Relaxed structures: WMo

Biaxial strain was applied to WMo in the (010) plane. Positive strain is tensile. Indices refer to the conventional cell of the ordered crystal (Cmmm). On the cubic axes of the simpler crystal in which Mo and W aren't told apart, (010) is of the type {110}. The atoms and the rest of the lattice relaxed, so that the only stress is the imposed one.

WMo (Cmmm), +1.5% biaxial strain in the (010) plane, relaxed in LDA (VASP):
{"group": "Cmmm", "cell": {"a": 3.176, "b": 4.364, "c": 4.499}, "sites": [["Mo", "2a", 0, 0, 0], ["W", "2c", 0, 0.5, 0.5]]}

WMo (Cmmm), +3% biaxial strain in the (010) plane, relaxed in LDA (VASP):
{"group": "Cmmm", "cell": {"a": 3.223, "b": 4.31, "c": 4.565}, "sites": [["Mo", "2a", 0, 0, 0], ["W", "2c", 0, 0.5, 0.5]]}

WMo (Cmmm), +4.5% biaxial strain in the (010) plane, relaxed in LDA (VASP):
{"group": "Cmmm", "cell": {"a": 3.269, "b": 4.252, "c": 4.631}, "sites": [["Mo", "2a", 0, 0, 0], ["W", "2c", 0, 0.5, 0.5]]}

WMo (Cmmm), +4.5% biaxial strain in the (010) plane, other dimensions held, relaxed in LDA (VASP):
{"group": "Cmmm", "cell": {"a": 3.269, "b": 4.42, "c": 4.631}, "sites": [["Mo", "2a", 0, 0, 0], ["W", "2c", 0, 0.5, 0.5]]}
